Crystal record: Ba4CaTe5 (R-3m)

The starting structure is a calculated one from the Alexandria database (agm006101102).

The geometry is from HSE06 (VASP, 520 eV cutoff) under symmetry constraints. Values from r2SCAN (VASP), the machine-learned potential PET-OMat-S and PBEsol (VASP) follow a separate relaxation.

Computing times, on virtual CPUs of a shared Intel Xeon server
Method | k-points | One run
HSE06 (VASP) | 3×3×3 | 5.4 min on 16 CPUs
PBEsol (VASP) | 6×6×6 | 4 min on 8 CPUs
r2SCAN (VASP) | 6×6×6 | 3.7 min on 8 CPUs
mBJ (VASP) | 6×6×6 | 12 min on 2 CPUs
MVS (VASP) | 6×6×6 | 21 min on 2 CPUs
r2SCANh (VASP) | 3×3×3 | 4.3 min on 16 CPUs
PET-OMat-S | n/a | under 1 s on 1 CPU
One run is the wall time to compute the 10-atom cell from scratch, at fixed geometry with those k-points, plus any analysis of its bands, orbitals and charges, which differs between methods. Semilocal runs correct the energies, forces and stresses of HSE06 (VASP) for a coarse k-mesh, and a single run's time leaves them out.

Spin-orbit coupling is left out of the properties listed below, though the crystal holds Te. The HSE06 k-mesh is coarse, which can put its gap about 0.05 eV off.

Property | HSE06 | r2SCAN | PET-OMat-S | PBEsol
Band gap (eV) | 2.23 | 1.90 | n/a | 1.35
Formation energy (eV/atom) | −1.990 | −2.063 | −1.752 | −1.749
Volume per atom (Å³) | 41.25 | 41.58 | 42.03 | 39.57
Bulk modulus (GPa) | n/a | n/a | 29 | n/a
Harmonic-mean electron mass (m_e) | n/a | 0.383 | n/a | n/a
Harmonic-mean hole mass (m_e) | n/a | 0.50 | n/a | n/a

In HSE06 the gap is indirect; the valence edge is mainly Te p.

At 0 K, PET-OMat-S finds no imaginary vibration in a supercell of 40 atoms.

The crystal is trigonal (R-3m). Its primitive cell in extended XYZ format, in Å:
10
Lattice="4.8836 0 0 -2.4418 -4.2293 0 0 2.8196 -19.9704" pbc="T T T"
Ca 0 0 0
Te 2.442 1.41 -9.985
Te 2.442 -1.41 -14.124
Te 0 0 -5.847
Te 2.442 -1.41 -1.704
Te 0 0 -18.266
Ba 2.442 -1.41 -7.916
Ba 0 0 -12.055
Ba 2.442 1.41 -16.193
Ba 0 -2.82 -3.778

Ba has 6 Te at 3.50 Å; Ca has 6 Te at 3.29 Å.